Relaxed structures: MgZn3STe3

In MgZn3STe3, every Zn atom was replaced by Mn, Cd or Hg. Each began in the structure of MgZn3STe3, and the atoms and the lattice relaxed within its symmetry.

MgZn3STe3 (Amm2), relaxed in optPBE-vdW (VASP):
{"group": "Amm2", "cell": {"a": 4.326, "b": 8.644, "c": 12.224}, "sites": [["Mg", "2a", 0, 0, 0.2492], ["S", "2b", 0.5, 0, 0.6254], ["Te", "2b", 0.5, 0, 0.1161], ["Te", "4d", 0, 0.2442, 0.8784], ["Zn", "2a", 0, 0, 0.7371], ["Zn", "4e", 0.5, 0.2297, 0.5077]]}

MgMn3STe3 (Amm2), spin-polarized, not the ground state, relaxed in PBEsol (our DFT code):
{"group": "Amm2", "cell": {"a": 4.307, "b": 8.658, "c": 12.193}, "sites": [["Mg", "2a", 0, 0, 0.2522], ["Mn", "2a", 0, 0, 0.73], ["Mn", "4e", 0.5, 0.2261, 0.5099], ["S", "2b", 0.5, 0, 0.6278], ["Te", "2b", 0.5, 0, 0.1142], ["Te", "4d", 0, 0.2381, 0.8781]]}

MgMn3STe3 (Amm2), spin-polarized, not the ground state, relaxed in HSE06 (VASP):
{"group": "Amm2", "cell": {"a": 4.403, "b": 8.831, "c": 12.438}, "sites": [["Mg", "2a", 0, 0, 0.251], ["Mn", "2a", 0, 0, 0.7324], ["Mn", "4e", 0.5, 0.2289, 0.509], ["S", "2b", 0.5, 0, 0.6267], ["Te", "2b", 0.5, 0, 0.1197], ["Te", "4d", 0, 0.2443, 0.8761]]}

MgCd3STe3 (Amm2), relaxed in PBEsol (our DFT code):
{"group": "Amm2", "cell": {"a": 4.465, "b": 8.928, "c": 12.581}, "sites": [["Cd", "2a", 0, 0, 0.7359], ["Cd", "4e", 0.5, 0.2324, 0.5075], ["Mg", "2a", 0, 0, 0.2495], ["S", "2b", 0.5, 0, 0.6269], ["Te", "2b", 0.5, 0, 0.1243], ["Te", "4d", 0, 0.2494, 0.8742]]}

MgCd3STe3 (Amm2), relaxed in HSE06 (VASP):
{"group": "Amm2", "cell": {"a": 4.508, "b": 9.015, "c": 12.717}, "sites": [["Cd", "2a", 0, 0, 0.7364], ["Cd", "4e", 0.5, 0.2333, 0.5073], ["Mg", "2a", 0, 0, 0.2496], ["S", "2b", 0.5, 0, 0.6265], ["Te", "2b", 0.5, 0, 0.1259], ["Te", "4d", 0, 0.2492, 0.3735]]}

MgHg3STe3 (Amm2), relaxed in optPBE-vdW (VASP):
{"group": "Amm2", "cell": {"a": 4.605, "b": 9.17, "c": 12.913}, "sites": [["Hg", "2a", 0, 0, 0.74], ["Hg", "4e", 0.5, 0.2333, 0.5068], ["Mg", "2a", 0, 0, 0.2468], ["S", "2b", 0.5, 0, 0.6274], ["Te", "2b", 0.5, 0, 0.1267], ["Te", "4d", 0, 0.2458, 0.3727]]}

MgCd3STe3 (Amm2), held on the lattice of MgZn3STe3, relaxed in r2SCAN (our DFT code):
{"group": "Amm2", "cell": {"a": 4.262, "b": 8.53, "c": 12.066}, "sites": [["Cd", "2a", 0, 0, 0.7408], ["Cd", "4e", 0.5, 0.2249, 0.5083], ["Mg", "2a", 0, 0, 0.2432], ["S", "2b", 0.5, 0, 0.6346], ["Te", "2b", 0.5, 0, 0.119], ["Te", "4d", 0, 0.2446, 0.373]]}

MgCd3STe3 (Amm2), held on the lattice of MgZn3STe3, relaxed in PBEsol (our DFT code):
{"group": "Amm2", "cell": {"a": 4.227, "b": 8.473, "c": 11.988}, "sites": [["Cd", "2a", 0, 0, 0.7597], ["Cd", "4e", 0.5, 0.2072, 0.5099], ["Mg", "2a", 0, 0, 0.2256], ["S", "2b", 0.5, 0, 0.65], ["Te", "2b", 0.5, 0, 0.0989], ["Te", "4d", 0, 0.2283, 0.3729]]}

MgCd3STe3 (Amm2), held on the lattice of MgZn3STe3, relaxed in HSE06 (VASP):
{"group": "Amm2", "cell": {"a": 4.276, "b": 8.562, "c": 12.11}, "sites": [["Cd", "2a", 0, 0, 0.7364], ["Cd", "4e", 0.5, 0.2302, 0.5078], ["Mg", "2a", 0, 0, 0.2481], ["S", "2b", 0.5, 0, 0.63], ["Te", "2b", 0.5, 0, 0.124], ["Te", "4d", 0, 0.2488, 0.3729]]}
